Relaxed structures: Pt3AuZn4

In Pt3AuZn4, one Pt atom in 12 (site 2 of 2) was replaced by Fe or Ni. All runs used one cell of 32 atoms, in which the atoms and the lattice relaxed.

Pt3AuZn4 (P4/mmm), relaxed in r2SCAN:
{"group": "P4/mmm", "cell": {"a": 2.862, "c": 14.209}, "sites": [["Au", "1b", 0, 0, 0.5], ["Pt", "1a", 0, 0, 0], ["Pt", "2g", 0, 0, 0.2446], ["Zn", "2h", 0.5, 0.5, 0.1215], ["Zn", "2h", 0.5, 0.5, 0.3639]]}

Fe substituting for Pt (site 2 of 2) in Pt3AuZn4 (P4/mmm), 1 in 12, spin-polarized, relaxed in r2SCAN:
{"group": "I4mm", "cell": {"a": 5.704, "c": 28.511}, "sites": [["Au", "2a", 0, 0, 0.246], ["Au", "2a", 0, 0, 0.7461], ["Au", "4b", 0, 0.5, 0.2533], ["Fe", "2a", 0, 0, 0.1218], ["Pt", "2a", 0, 0, 0.0013], ["Pt", "2a", 0, 0, 0.3777], ["Pt", "2a", 0, 0, 0.4998], ["Pt", "2a", 0, 0, 0.6229], ["Pt", "2a", 0, 0, 0.8782], ["Pt", "4b", 0, 0.5, 0], ["Pt", "4b", 0, 0.5, 0.122], ["Pt", "4b", 0, 0.5, 0.3778], ["Zn", "8c", 0.2467, 0.2467, 0.1814], ["Zn", "8c", 0.2496, 0.2496, 0.5611], ["Zn", "8c", 0.2497, 0.2497, 0.9394], ["Zn", "8c", 0.2499, 0.2499, 0.818]]}

Fe substituting for Pt (site 2 of 2) in Pt3AuZn4 (P4/mmm), 1 in 12, spin-polarized, relaxed in PBEsol:
{"group": "I4mm", "cell": {"a": 5.657, "c": 28.44}, "sites": [["Au", "2a", 0, 0, 0.2486], ["Au", "2a", 0, 0, 0.746], ["Au", "4b", 0, 0.5, 0.2516], ["Fe", "2a", 0, 0, 0.1218], ["Pt", "2a", 0, 0, 0.0012], ["Pt", "2a", 0, 0, 0.3776], ["Pt", "2a", 0, 0, 0.5005], ["Pt", "2a", 0, 0, 0.6233], ["Pt", "2a", 0, 0, 0.8779], ["Pt", "4b", 0, 0.5, 0.0003], ["Pt", "4b", 0, 0.5, 0.1222], ["Pt", "4b", 0, 0.5, 0.3776], ["Zn", "8c", 0.2438, 0.2438, 0.1815], ["Zn", "8c", 0.2491, 0.2491, 0.0616], ["Zn", "8c", 0.2492, 0.2492, 0.8174], ["Zn", "8c", 0.25, 0.25, 0.9395]]}

Ni substituting for Pt (site 2 of 2) in Pt3AuZn4 (P4/mmm), 1 in 12, relaxed in r2SCAN:
{"group": "I4mm", "cell": {"a": 5.701, "c": 28.369}, "sites": [["Au", "2a", 0, 0, 0.2487], ["Au", "2a", 0, 0, 0.7455], ["Au", "4b", 0, 0.5, 0.2511], ["Ni", "2a", 0, 0, 0.1216], ["Pt", "2a", 0, 0, 0.0008], ["Pt", "2a", 0, 0, 0.3772], ["Pt", "2a", 0, 0, 0.5014], ["Pt", "2a", 0, 0, 0.623], ["Pt", "2a", 0, 0, 0.8784], ["Pt", "4b", 0, 0.5, 0.0009], ["Pt", "4b", 0, 0.5, 0.122], ["Pt", "4b", 0, 0.5, 0.3778], ["Zn", "8c", 0.2422, 0.2422, 0.1803], ["Zn", "8c", 0.2465, 0.2465, 0.0621], ["Zn", "8c", 0.2484, 0.2484, 0.8177], ["Zn", "8c", 0.2489, 0.2489, 0.4398]]}

Ni substituting for Pt (site 2 of 2) in Pt3AuZn4 (P4/mmm), 1 in 12, relaxed in PBEsol:
{"group": "I4mm", "cell": {"a": 5.662, "c": 28.307}, "sites": [["Au", "2a", 0, 0, 0.2499], ["Au", "2a", 0, 0, 0.7462], ["Au", "4b", 0, 0.5, 0.2501], ["Ni", "2a", 0, 0, 0.1218], ["Pt", "2a", 0, 0, 0.0005], ["Pt", "2a", 0, 0, 0.3768], ["Pt", "2a", 0, 0, 0.5017], ["Pt", "2a", 0, 0, 0.6231], ["Pt", "2a", 0, 0, 0.8784], ["Pt", "4b", 0, 0.5, 0.0009], ["Pt", "4b", 0, 0.5, 0.1222], ["Pt", "4b", 0, 0.5, 0.3776], ["Zn", "8c", 0.2421, 0.2421, 0.1809], ["Zn", "8c", 0.2461, 0.2461, 0.0623], ["Zn", "8c", 0.2477, 0.2477, 0.8171], ["Zn", "8c", 0.2483, 0.2483, 0.4397]]}
